Relaxed structures: HfO2

Biaxial strain was applied to HfO2 in the (100) plane. Positive strain is tensile. The atoms and the rest of the lattice relaxed, so that the only stress is the imposed one.

HfO2 (C2/m), relaxed in vdW-DF2 (SIESTA):
{"group": "C2/m", "cell": {"a": 13.366, "b": 4.015, "c": 7.165, "beta": 107.19}, "sites": [["Hf", "4i", 0.1004, 0, 0.7135], ["Hf", "4i", 0.1913, 0, 0.2845], ["O", "4i", 0.0591, 0, 0.3779], ["O", "4i", 0.1277, 0, 0.0031], ["O", "4i", 0.1439, 0.5, 0.7108], ["O", "4i", 0.2378, 0.5, 0.3501]]}

HfO2 (C2/m), -1.6% biaxial strain in the (100) plane, relaxed in r2SCAN (VASP):
{"group": "C2/m", "cell": {"a": 13.199, "b": 3.886, "c": 6.85, "beta": 105.75}, "sites": [["Hf", "4i", 0.098, 0, 0.7094], ["Hf", "4i", 0.1949, 0, 0.2888], ["O", "4i", 0.0598, 0, 0.3758], ["O", "4i", 0.13, 0, 0.0049], ["O", "4i", 0.1425, 0.5, 0.7075], ["O", "4i", 0.2417, 0.5, 0.3555]]}

HfO2 (C2/m), -1.6% biaxial strain in the (100) plane, relaxed in PBE (VASP):
{"group": "C2/m", "cell": {"a": 13.303, "b": 3.916, "c": 6.905, "beta": 105.86}, "sites": [["Hf", "4i", 0.0983, 0, 0.7095], ["Hf", "4i", 0.1945, 0, 0.2883], ["O", "4i", 0.0595, 0, 0.3754], ["O", "4i", 0.1295, 0, 0.0047], ["O", "4i", 0.143, 0.5, 0.7084], ["O", "4i", 0.2414, 0.5, 0.3546]]}

HfO2 (C2/m), -1.6% biaxial strain in the (100) plane, relaxed in vdW-DF2 (SIESTA):
{"group": "C2/m", "cell": {"a": 13.503, "b": 3.951, "c": 7.05, "beta": 106.11}, "sites": [["Hf", "4i", 0.0977, 0, 0.7125], ["Hf", "4i", 0.1924, 0, 0.286], ["O", "4i", 0.0595, 0, 0.3769], ["O", "4i", 0.1264, 0, 0.0048], ["O", "4i", 0.1439, 0.5, 0.7119], ["O", "4i", 0.24, 0.5, 0.3529]]}

HfO2 (C2/m), -0.8% biaxial strain in the (100) plane, relaxed in r2SCAN (VASP):
{"group": "C2/m", "cell": {"a": 13.137, "b": 3.918, "c": 6.906, "beta": 106.45}, "sites": [["Hf", "4i", 0.0996, 0, 0.71], ["Hf", "4i", 0.1942, 0, 0.2885], ["O", "4i", 0.0595, 0, 0.3766], ["O", "4i", 0.1303, 0, 0.0042], ["O", "4i", 0.1428, 0.5, 0.7073], ["O", "4i", 0.2404, 0.5, 0.3546]]}

HfO2 (C2/m), -0.8% biaxial strain in the (100) plane, relaxed in PBE (VASP):
{"group": "C2/m", "cell": {"a": 13.239, "b": 3.948, "c": 6.961, "beta": 106.51}, "sites": [["Hf", "4i", 0.0998, 0, 0.71], ["Hf", "4i", 0.1939, 0, 0.2879], ["O", "4i", 0.0592, 0, 0.3762], ["O", "4i", 0.1299, 0, 0.004], ["O", "4i", 0.1432, 0.5, 0.7082], ["O", "4i", 0.2401, 0.5, 0.3536]]}

HfO2 (C2/m), -0.8% biaxial strain in the (100) plane, relaxed in vdW-DF2 (SIESTA):
{"group": "C2/m", "cell": {"a": 13.436, "b": 3.983, "c": 7.108, "beta": 106.68}, "sites": [["Hf", "4i", 0.0991, 0, 0.713], ["Hf", "4i", 0.1918, 0, 0.2854], ["O", "4i", 0.0592, 0, 0.3773], ["O", "4i", 0.1271, 0, 0.004], ["O", "4i", 0.144, 0.5, 0.7113], ["O", "4i", 0.2389, 0.5, 0.3517]]}

HfO2 (C2/m), +0.8% biaxial strain in the (100) plane, relaxed in r2SCAN (VASP):
{"group": "C2/m", "cell": {"a": 13.012, "b": 3.981, "c": 7.017, "beta": 107.72}, "sites": [["Hf", "4i", 0.1024, 0, 0.7113], ["Hf", "4i", 0.1929, 0, 0.2876], ["O", "4i", 0.059, 0, 0.3784], ["O", "4i", 0.131, 0, 0.003], ["O", "4i", 0.1432, 0.5, 0.7067], ["O", "4i", 0.2378, 0.5, 0.3522]]}

HfO2 (C2/m), +0.8% biaxial strain in the (100) plane, relaxed in PBE (VASP):
{"group": "C2/m", "cell": {"a": 13.109, "b": 4.012, "c": 7.073, "beta": 107.66}, "sites": [["Hf", "4i", 0.1024, 0, 0.7113], ["Hf", "4i", 0.1928, 0, 0.2865], ["O", "4i", 0.0589, 0, 0.3779], ["O", "4i", 0.1307, 0, 0.0026], ["O", "4i", 0.1434, 0.5, 0.7076], ["O", "4i", 0.2375, 0.5, 0.3508]]}

HfO2 (C2/m), +0.8% biaxial strain in the (100) plane, relaxed in vdW-DF2 (SIESTA):
{"group": "C2/m", "cell": {"a": 13.296, "b": 4.047, "c": 7.222, "beta": 107.67}, "sites": [["Hf", "4i", 0.1015, 0, 0.7141], ["Hf", "4i", 0.1909, 0, 0.2834], ["O", "4i", 0.0591, 0, 0.3787], ["O", "4i", 0.1281, 0, 0.0024], ["O", "4i", 0.1439, 0.5, 0.7105], ["O", "4i", 0.2367, 0.5, 0.3482]]}

HfO2 (C2/m), +1.6% biaxial strain in the (100) plane, relaxed in r2SCAN (VASP):
{"group": "C2/m", "cell": {"a": 12.948, "b": 4.013, "c": 7.073, "beta": 108.28}, "sites": [["Hf", "4i", 0.1037, 0, 0.7119], ["Hf", "4i", 0.1923, 0, 0.2867], ["O", "4i", 0.059, 0, 0.3794], ["O", "4i", 0.1313, 0, 0.0023], ["O", "4i", 0.1433, 0.5, 0.7063], ["O", "4i", 0.2365, 0.5, 0.3505]]}

HfO2 (C2/m), +1.6% biaxial strain in the (100) plane, relaxed in PBE (VASP):
{"group": "C2/m", "cell": {"a": 13.042, "b": 4.043, "c": 7.129, "beta": 108.16}, "sites": [["Hf", "4i", 0.1036, 0, 0.7118], ["Hf", "4i", 0.1923, 0, 0.2853], ["O", "4i", 0.059, 0, 0.3789], ["O", "4i", 0.131, 0, 0.0019], ["O", "4i", 0.1434, 0.5, 0.7072], ["O", "4i", 0.2363, 0.5, 0.3487]]}

HfO2 (C2/m), +1.6% biaxial strain in the (100) plane, relaxed in vdW-DF2 (SIESTA):
{"group": "C2/m", "cell": {"a": 13.224, "b": 4.08, "c": 7.279, "beta": 108.08}, "sites": [["Hf", "4i", 0.1025, 0, 0.7144], ["Hf", "4i", 0.1904, 0, 0.2818], ["O", "4i", 0.0593, 0, 0.3794], ["O", "4i", 0.1284, 0, 0.0012], ["O", "4i", 0.1437, 0.5, 0.7099], ["O", "4i", 0.2355, 0.5, 0.3455]]}

HfO2 (C2/m), +1.6% biaxial strain in the (100) plane, other dimensions held, relaxed in r2SCAN (VASP):
{"group": "C2/m", "cell": {"a": 13.094, "b": 4.013, "c": 7.073, "beta": 107.36}, "sites": [["Hf", "4i", 0.1021, 0, 0.7112], ["Hf", "4i", 0.1935, 0, 0.2864], ["O", "4i", 0.0591, 0, 0.3775], ["O", "4i", 0.1333, 0, 0.0029], ["O", "4i", 0.1429, 0.5, 0.7058], ["O", "4i", 0.2384, 0.5, 0.3513]]}

HfO2 (C2/m), +1.6% biaxial strain in the (100) plane, other dimensions held, relaxed in PBE (VASP):
{"group": "C2/m", "cell": {"a": 13.192, "b": 4.043, "c": 7.129, "beta": 107.37}, "sites": [["Hf", "4i", 0.1023, 0, 0.7111], ["Hf", "4i", 0.1932, 0, 0.2851], ["O", "4i", 0.0589, 0, 0.377], ["O", "4i", 0.1328, 0, 0.0024], ["O", "4i", 0.1432, 0.5, 0.7068], ["O", "4i", 0.238, 0.5, 0.3495]]}

HfO2 (C2/m), +1.6% biaxial strain in the (100) plane, other dimensions held, relaxed in vdW-DF2 (SIESTA):
{"group": "C2/m", "cell": {"a": 13.385, "b": 4.08, "c": 7.28, "beta": 107.45}, "sites": [["Hf", "4i", 0.1015, 0, 0.7142], ["Hf", "4i", 0.1912, 0, 0.2822], ["O", "4i", 0.059, 0, 0.377], ["O", "4i", 0.1302, 0, 0.0021], ["O", "4i", 0.1436, 0.5, 0.7094], ["O", "4i", 0.237, 0.5, 0.3467]]}
